Relaxed structures: Zr2BrCl5

In Zr2BrCl5, one Br atom in 4 was replaced by S or Te. All runs used one cell of 32 atoms, in which the atoms and the lattice relaxed.

S substituting for Br in Zr2BrCl5 (Amm2), 1 in 4, relaxed in r2SCAN+D3(BJ) (VASP):
{"group": "Amm2", "cell": {"a": 10.962, "b": 12.128, "c": 12.969}, "sites": [["Br", "2a", 0, 0, 0.8292], ["Br", "2b", 0.5, 0, 0.0786], ["Br", "2b", 0.5, 0, 0.5784], ["Cl", "4c", 0.1573, 0, 0.5841], ["Cl", "4c", 0.1617, 0, 0.078], ["Cl", "4c", 0.3385, 0, 0.3286], ["Cl", "4c", 0.3391, 0, 0.8292], ["Cl", "4d", 0, 0.2465, 0.1557], ["Cl", "4e", 0.5, 0.25, 0.9063], ["Cl", "8f", 0.1643, 0.2479, 0.9237], ["Cl", "8f", 0.3389, 0.25, 0.6733], ["S", "2a", 0, 0, 0.3428], ["Zr", "4d", 0, 0.1205, 0.4927], ["Zr", "4d", 0, 0.1249, 0.9998], ["Zr", "4e", 0.5, 0.1222, 0.2495], ["Zr", "4e", 0.5, 0.1224, 0.7491]]}

S substituting for Br in Zr2BrCl5 (Amm2), 1 in 4, relaxed in rev-vdW-DF2 (VASP):
{"group": "Amm2", "cell": {"a": 10.916, "b": 12.144, "c": 12.929}, "sites": [["Br", "2a", 0, 0, 0.8285], ["Br", "2b", 0.5, 0, 0.078], ["Br", "2b", 0.5, 0, 0.5778], ["Cl", "4c", 0.158, 0, 0.5844], ["Cl", "4c", 0.1622, 0, 0.0784], ["Cl", "4c", 0.338, 0, 0.329], ["Cl", "4c", 0.3388, 0, 0.8298], ["Cl", "4d", 0, 0.2466, 0.1565], ["Cl", "4e", 0.5, 0.25, 0.9073], ["Cl", "8f", 0.1653, 0.2481, 0.9233], ["Cl", "8f", 0.3376, 0.25, 0.673], ["S", "2a", 0, 0, 0.3415], ["Zr", "4d", 0, 0.1204, 0.4925], ["Zr", "4d", 0, 0.1253, 0.9997], ["Zr", "4e", 0.5, 0.1229, 0.2494], ["Zr", "4e", 0.5, 0.1232, 0.749]]}

Te substituting for Br in Zr2BrCl5 (Amm2), 1 in 4, relaxed in r2SCAN+D3(BJ) (VASP):
{"group": "Amm2", "cell": {"a": 10.974, "b": 12.166, "c": 13.28}, "sites": [["Br", "2a", 0, 0, 0.8319], ["Br", "2b", 0.5, 0, 0.0829], ["Br", "2b", 0.5, 0, 0.5827], ["Cl", "4c", 0.1557, 0, 0.5837], ["Cl", "4c", 0.1632, 0, 0.073], ["Cl", "4c", 0.3399, 0, 0.8287], ["Cl", "4c", 0.3407, 0, 0.3295], ["Cl", "4d", 0, 0.2457, 0.1526], ["Cl", "4e", 0.5, 0.2498, 0.9032], ["Cl", "8f", 0.1652, 0.2465, 0.9277], ["Cl", "8f", 0.3388, 0.25, 0.1764], ["Te", "2a", 0, 0, 0.3203], ["Zr", "4d", 0, 0.1224, 0.4949], ["Zr", "4d", 0, 0.1248, 0.9991], ["Zr", "4e", 0.5, 0.1221, 0.25], ["Zr", "4e", 0.5, 0.1223, 0.7498]]}

Te substituting for Br in Zr2BrCl5 (Amm2), 1 in 4, relaxed in rev-vdW-DF2 (VASP):
{"group": "Amm2", "cell": {"a": 10.923, "b": 12.177, "c": 13.232}, "sites": [["Br", "2a", 0, 0, 0.8306], ["Br", "2b", 0.5, 0, 0.0823], ["Br", "2b", 0.5, 0, 0.582], ["Cl", "4c", 0.1566, 0, 0.5841], ["Cl", "4c", 0.1637, 0, 0.0732], ["Cl", "4c", 0.3394, 0, 0.8293], ["Cl", "4c", 0.34, 0, 0.3302], ["Cl", "4d", 0, 0.2455, 0.1534], ["Cl", "4e", 0.5, 0.2497, 0.9044], ["Cl", "8f", 0.1663, 0.2468, 0.9271], ["Cl", "8f", 0.3373, 0.2499, 0.1762], ["Te", "2a", 0, 0, 0.3189], ["Zr", "4d", 0, 0.1224, 0.4948], ["Zr", "4d", 0, 0.1251, 0.9986], ["Zr", "4e", 0.5, 0.1227, 0.2501], ["Zr", "4e", 0.5, 0.1229, 0.7497]]}
